Y3RhGa3Si2 (P-62m)

The starting structure is a calculated one from the Alexandria database (agm002315950).

r2SCAN: meta-GGA DFT (VASP), gave the structure
PBEsol: plane-wave DFT (GPAW), relaxed for itself
PET-OMat-S: machine-learned potential, relaxed for itself

Computing times, on virtual CPUs of a shared Intel Xeon server
Method | k-points | One run
r2SCAN (VASP) | 5×5×8 | not given
r2SCAN (GPAW) | 5×5×8 | 5.1 min on 8 CPUs
PBEsol (GPAW) | 5×5×8 | 1.9 min on 2 CPUs
r2SCAN-L (VASP) | 5×5×8 | not given
PET-OMat-S | n/a | under 1 s on 1 CPU
PBEsol+DMFT (w2dynamics) | 8×6×6 | not given
One run is the wall time to compute the 9-atom cell from scratch, at fixed geometry with those k-points, plus any analysis of its bands, orbitals and charges, which differs between methods. DMFT's k-points and times are for primitive cells, which can have fewer atoms, and one run covers its bands and all the iterations of its loop.

The density of states is a broadened average over interpolated bands, and can be 20% or more from the value at the Fermi level itself.

The crystal is hexagonal (P-62m). Its primitive cell in JSON:
{"lattice_angstrom": [[3.4344, 5.9485, 0.0], [-6.8687, 0.0, 0.0], [0.0, 0.0, 4.199]], "species": ["Si", "Si", "Ga", "Ga", "Ga", "Y", "Y", "Y", "Rh"], "fractional": [[0.6667, 0.3333, 0.5], [0.3333, 0.6667, 0.5], [0.0, 0.2367, 0.5], [0.2367, 0.0, 0.5], [0.7633, 0.7633, 0.5], [0.0, 0.5867, 0.0], [0.5867, 0.0, 0.0], [0.4133, 0.4133, 0.0], [0.0, 0.0, 0.0]]}

At 0 K, PBEsol finds no imaginary vibration at the zone centre.

Property | r2SCAN | PBEsol | PET-OMat-S
Formation energy (eV/atom) | −0.867 | −0.863 | −0.806
Volume per atom (Å³) | 19.06 | 18.65 | 19.40
Bulk modulus (GPa) | n/a | 106 | 91
Density of states at E_F (states/eV per atom) | 0.23 | 0.24 | n/a
Shear modulus (GPa) | n/a | 70 | 59
Debye temperature from elasticity (K) | n/a | 416 | 384
Highest phonon at Γ (cm⁻¹) | n/a | 312 | 299

It has no band gap in r2SCAN. Dynamical mean-field theory (PBEsol+DMFT in w2dynamics; U = 4.5 eV and J = 0.67 eV on Rh d) describes the paramagnet at 600 K. Such results depend on U and J. The paramagnet is a Fermi liquid. It has a mass enhancement of 1.0 and no large unscreened d moment.